Monoclinic Pb4Cd2TeSe5 from first principles

Pb4Cd2TeSe5 was derived from Pb2CdS3 (Immm; itself made from PbS by substitution) by replacing S by Se, then replacing 16.7% of the Se by Te in an ordered pattern.

The geometry is from r2SCAN (our DFT code, 500 eV cutoff) under symmetry constraints. Values from the hybrid HSE06 (our DFT code) and PBEsol (our DFT code) follow a separate relaxation.

Computing times, on virtual CPUs of a shared AMD EPYC server
Method | k-points | One run
r2SCAN (our DFT code) | 6×6×5 | 3.6 min on 2 CPUs
PBEsol (our DFT code) | 6×6×5 | 1.9 min on 2 CPUs
r2SCAN+SOC (our DFT code) | 6×6×5 | 3.1 min on 8 CPUs
v2-sregTM (VASP) | 6×6×5 | not given
HSE06 (our DFT code) | 6×6×5 | 76 s on 16 CPUs
One run is the wall time to compute the 12-atom cell from scratch, at fixed geometry with those k-points, plus any analysis of its bands, orbitals and charges, which differs between methods.

Spin-orbit coupling is left out of the properties listed below, though the crystal holds Pb and Te.

The crystal is monoclinic (C2). Its primitive cell in fractional coordinates:
a, b, c = 7.451, 7.451, 7.513 Å; α, β, γ = 79.57°, 100.43°, 60.64°
Te 0.8968 0.3968 0.25
Se 0.4025 0.9025 0.75
Se 0.5943 0.0943 0.25
Se 0.1014 0.6014 0.75
Se 0.2507 0.7507 0.25
Se 0.751 0.251 0.75
Cd 0.004 0.9868 0.5081
Cd 0.4868 0.504 0.9919
Pb 0.6564 0.6782 0.5047
Pb 0.1782 0.1564 0.9953
Pb 0.8322 0.8455 0.9981
Pb 0.3455 0.3322 0.5019

Method | Band gap (eV) | Formation energy (eV/atom) | Volume per atom (Å³) | Harmonic-mean electron mass (m_e)
r2SCAN | 0.54 | −0.619 | 28.28 | n/a
HSE06 | 0.72 | −0.562 | 28.23 | 0.164
PBEsol | 0.07 | −0.467 | 27.24 | n/a

In r2SCAN the gap is indirect; the valence edge is mainly Se p and Pb s; the conduction edge is mainly Pb p and Cd s.

At 0 K, r2SCAN finds a vibration that is very soft or unstable. Its r2SCAN energy of mixing from Pb2CdSe3 and Pb2CdTe3 in the Immm structure is +7 meV/atom.